Computed properties of Rh4NiPtZn6 (I4/mmm)

Rh4NiPtZn6 was built from Rh2PdZn3 (P4/mmm) by replacing 50% of the Pd by Ni in an ordered pattern, then replacing Pd by Pt.

VASP relaxed the cell in r2SCAN, with PBE PAW potentials (Ni, Zn, Rh_pv, Pt), a 450 eV cutoff, Gaussian smearing of 0.1 eV. A copy was also relaxed with PBEsol (VASP) and the machine-learned potential MACE-MPA-0.

Computing times, on virtual CPUs of a shared Intel Xeon server
Method | k-points | One run
r2SCAN (VASP) | 8×8×8 | 3 min on 12 CPUs
PBEsol (VASP) | 8×8×8 | 3 min on 4 CPUs
MACE-MPA-0 | n/a | under 1 s on 1 CPU
One run is the wall time to compute the 12-atom cell from scratch, at fixed geometry with those k-points, plus any analysis of its bands, orbitals and charges, which differs between methods.

The properties listed below are for a state with no moment on Ni. The density of states is a broadened average over interpolated bands, and can be 20% or more from the value at the Fermi level itself.

Formation energy (eV/atom): r2SCAN gives −0.442, PBEsol gives −0.390, MACE-MPA-0 gives −0.408
Volume per atom (Å³): r2SCAN gives 13.25, PBEsol gives 13.06, MACE-MPA-0 gives 13.71
Bulk modulus (GPa): MACE-MPA-0 gives 157
Density of states within 0.4 eV of E_F (states/eV per atom): r2SCAN gives 0.52, PBEsol gives 0.61

It has no band gap in r2SCAN, and the states at the Fermi level are mainly Rh d.

At 0 K, MACE-MPA-0 finds no imaginary vibration in a supercell of 48 atoms.

The crystal is tetragonal, I4/mmm (No. 139), with a = 4.226 Å, c = 17.797 Å. Its sites are Zn 4d (0, 1/2, 1/4), 8g (0, 1/2, 0.0835); Rh 4e (0, 0, 0.1651), 4e (0, 0, 0.3341); Ni 2a (0, 0, 0); Pt 2b (0, 0, 1/2).